Relaxed structures: Sc2IrAg

In Sc2IrAg, one Ag atom in 8 was replaced by Pt or Pb. All runs used one cell of 32 atoms, in which the atoms and the lattice relaxed.

Pt substituting for Ag in Sc2IrAg (P4/mmm), 1 in 8, relaxed in r2SCAN:
{"group": "I4/mmm", "cell": {"a": 9.408, "c": 12.897}, "sites": [["Ag", "2a", 0, 0, 0], ["Ag", "4c", 0, 0.5, 0], ["Ag", "4d", 0, 0.5, 0.25], ["Ag", "4e", 0, 0, 0.2467], ["Ir", "8f", 0.25, 0.25, 0.25], ["Ir", "8h", 0.2496, 0.2496, 0], ["Pt", "2b", 0, 0, 0.5], ["Sc", "16n", 0, 0.2462, 0.3763], ["Sc", "16n", 0, 0.2508, 0.125]]}

Pt substituting for Ag in Sc2IrAg (P4/mmm), 1 in 8, relaxed in PBEsol:
{"group": "I4/mmm", "cell": {"a": 9.34, "c": 12.772}, "sites": [["Ag", "2a", 0, 0, 0], ["Ag", "4c", 0, 0.5, 0], ["Ag", "4d", 0, 0.5, 0.25], ["Ag", "4e", 0, 0, 0.2469], ["Ir", "8f", 0.25, 0.25, 0.25], ["Ir", "8h", 0.2498, 0.2498, 0], ["Pt", "2b", 0, 0, 0.5], ["Sc", "16n", 0, 0.2464, 0.3762], ["Sc", "16n", 0, 0.2508, 0.125]]}

Pt substituting for Ag in Sc2IrAg (P4/mmm), 1 in 8, relaxed in HSE06:
{"group": "I4/mmm", "cell": {"a": 9.415, "c": 12.902}, "sites": [["Ag", "2a", 0, 0, 0], ["Ag", "4c", 0, 0.5, 0], ["Ag", "4d", 0, 0.5, 0.25], ["Ag", "4e", 0, 0, 0.2473], ["Ir", "8f", 0.25, 0.25, 0.25], ["Ir", "8h", 0.25, 0.25, 0], ["Pt", "2b", 0, 0, 0.5], ["Sc", "16n", 0, 0.2461, 0.3763], ["Sc", "16n", 0, 0.2507, 0.125]]}

Pb substituting for Ag in Sc2IrAg (P4/mmm), 1 in 8, relaxed in r2SCAN:
{"group": "I4/mmm", "cell": {"a": 9.479, "c": 12.95}, "sites": [["Ag", "2a", 0, 0, 0], ["Ag", "4c", 0, 0.5, 0], ["Ag", "4d", 0, 0.5, 0.25], ["Ag", "4e", 0, 0, 0.2489], ["Ir", "8f", 0.25, 0.25, 0.25], ["Ir", "8h", 0.2493, 0.2493, 0], ["Pb", "2b", 0, 0, 0.5], ["Sc", "16n", 0, 0.249, 0.124], ["Sc", "16n", 0, 0.2555, 0.3717]]}

Pb substituting for Ag in Sc2IrAg (P4/mmm), 1 in 8, relaxed in PBEsol:
{"group": "I4/mmm", "cell": {"a": 9.413, "c": 12.814}, "sites": [["Ag", "2a", 0, 0, 0], ["Ag", "4c", 0, 0.5, 0], ["Ag", "4d", 0, 0.5, 0.25], ["Ag", "4e", 0, 0, 0.2494], ["Ir", "8f", 0.25, 0.25, 0.25], ["Ir", "8h", 0.2494, 0.2494, 0], ["Pb", "2b", 0, 0, 0.5], ["Sc", "16n", 0, 0.2488, 0.1241], ["Sc", "16n", 0, 0.2555, 0.3718]]}

Pb substituting for Ag in Sc2IrAg (P4/mmm), 1 in 8, relaxed in HSE06:
{"group": "I4/mmm", "cell": {"a": 9.488, "c": 12.95}, "sites": [["Ag", "2a", 0, 0, 0], ["Ag", "4c", 0, 0.5, 0], ["Ag", "4d", 0, 0.5, 0.25], ["Ag", "4e", 0, 0, 0.2491], ["Ir", "8f", 0.25, 0.25, 0.25], ["Ir", "8h", 0.2497, 0.2497, 0], ["Pb", "2b", 0, 0, 0.5], ["Sc", "16n", 0, 0.2491, 0.1242], ["Sc", "16n", 0, 0.2552, 0.3718]]}
